Monoclinic CoAuC2Se2 from first principles

The starting structure is that of PtGeSe (Pca2_1), with Ge replaced by C and Pt replaced by equal parts of Co and Au in one ordered arrangement.

How was it computed?
Structure relaxed by PBE in a DFT program.

Computing times, on virtual CPUs of a shared Intel Xeon (Granite Rapids) server
Method | k-points | One run
PBE | 5×5×5 | 2.1 min on 1 CPU
r2SCAN+rVV10 | 5×5×5 | 2.2 min on 1 CPU
HSE06 | 3×3×3 | 7.2 min on 1 CPU
One run is the wall time to compute the 12-atom cell from scratch, at fixed geometry with those k-points, plus any analysis of its bands, orbitals and charges, which differs between methods.

The properties listed below are for a state with no moment on Co. The formation energy's elemental references include diamond-cubic C.

Where are the atoms?
The crystal is monoclinic (Pc). Its primitive cell in POSCAR format:
CoAuC2Se2
1.0
5.4239 0 -0.0466
0 5.6254 0
-0.0467 0 5.4134
C Co Se Au
4 2 4 2
Direct
0.9257 0.6145 0.8816
0.9257 0.3855 0.3816
0.3643 0.6429 0.5937
0.3643 0.3571 0.0937
0.0127 0.6957 0.5326
0.0127 0.3043 0.0326
0.0771 0.1542 0.6118
0.0771 0.8458 0.1118
0.6081 0.1736 0.9133
0.6081 0.8264 0.4133
0.5082 0.2946 0.467
0.5082 0.7054 0.967

Co has 3 C at 1.95 to 2.01 Å; Au has 3 C at 2.18 to 2.37 and 3 Se at 2.56 to 2.71 Å.

What does the calculation predict?
Property | PBE
Formation energy (eV/atom) | 0.752
Volume per atom (Å³) | 13.76
Bulk modulus (GPa) | 111
Highest TO phonon at Γ (cm⁻¹) | 597

It has no band gap in PBE. The machine-learned potential SevenNet-0 has no result, as its cell changes shape by over a third as it relaxes.

What is known of its stability?
At 0 K, PBE finds no imaginary vibration at the zone centre. In PBE it is unstable against its elements.